Relaxed structures: InGa3S4

A uniaxial stress strained InGa3S4 along [1-100]. Positive strain is tensile. The atoms and the rest of the lattice relaxed, so that the only stress is the imposed one.

InGa3S4 (P3m1), -3% uniaxial strain along [1-100], relaxed in PBE+D3(BJ) (GPAW):
{"group": "Cm", "cell": {"a": 6.162, "b": 3.701, "c": 15.693, "beta": 90.03}, "sites": [["Ga", "2a", 0.0096, 0, 0.9113], ["Ga", "2a", 0.1608, 0.5, 0.4233], ["Ga", "2a", 0.1609, 0.5, 0.5798], ["In", "2a", 0.0116, 0, 0.0779], ["S", "2a", 0.1719, 0.5, 0.8418], ["S", "2a", 0.1721, 0.5, 0.1625], ["S", "2a", 0.323, 0, 0.3541], ["S", "2a", 0.3233, 0, 0.6493]]}

InGa3S4 (P3m1), -1.5% uniaxial strain along [1-100], relaxed in PBE+D3(BJ) (GPAW):
{"group": "Cm", "cell": {"a": 6.257, "b": 3.683, "c": 15.652, "beta": 90.01}, "sites": [["Ga", "2a", 0.0025, 0, 0.089], ["Ga", "2a", 0.166, 0.5, 0.42], ["Ga", "2a", 0.166, 0.5, 0.5769], ["In", "2a", 0.0034, 0, 0.9218], ["S", "2a", 0.1671, 0.5, 0.8377], ["S", "2a", 0.1672, 0.5, 0.1581], ["S", "2a", 0.3306, 0, 0.3509], ["S", "2a", 0.3306, 0, 0.6457]]}

InGa3S4 (P3m1), +1.5% uniaxial strain along [1-100], relaxed in PBE+D3(BJ) (GPAW):
{"group": "Cm", "cell": {"a": 6.448, "b": 3.654, "c": 15.54, "beta": 90.0}, "sites": [["Ga", "2a", 0.0022, 0, 0.9104], ["Ga", "2a", 0.3326, 0, 0.5806], ["Ga", "2a", 0.3326, 0, 0.4225], ["In", "2a", 0.0032, 0, 0.0789], ["S", "2a", 0.1642, 0.5, 0.6489], ["S", "2a", 0.1642, 0.5, 0.3546], ["S", "2a", 0.3338, 0, 0.1621], ["S", "2a", 0.3339, 0, 0.8421]]}

InGa3S4 (P3m1), +3% uniaxial strain along [1-100], relaxed in PBE+D3(BJ) (GPAW):
{"group": "Cm", "cell": {"a": 6.543, "b": 3.642, "c": 15.473, "beta": 90.02}, "sites": [["Ga", "2a", 0.0067, 0, 0.9101], ["Ga", "2a", 0.3292, 0, 0.4221], ["Ga", "2a", 0.3293, 0, 0.5809], ["In", "2a", 0.0089, 0, 0.0793], ["S", "2a", 0.1592, 0.5, 0.3546], ["S", "2a", 0.1594, 0.5, 0.6487], ["S", "2a", 0.3369, 0, 0.8422], ["S", "2a", 0.3371, 0, 0.162]]}

InGa3S4 (P3m1), +3% uniaxial strain along [1-100], other dimensions held, relaxed in PBE+D3(BJ) (GPAW):
{"group": "Cm", "cell": {"a": 6.543, "b": 3.668, "c": 15.598, "beta": 90.0}, "sites": [["Ga", "2a", 0.0051, 0, 0.9107], ["Ga", "2a", 0.3303, 0, 0.4226], ["Ga", "2a", 0.3303, 0, 0.5804], ["In", "2a", 0.0069, 0, 0.0789], ["S", "2a", 0.161, 0.5, 0.3559], ["S", "2a", 0.161, 0.5, 0.6474], ["S", "2a", 0.336, 0, 0.8435], ["S", "2a", 0.336, 0, 0.1606]]}
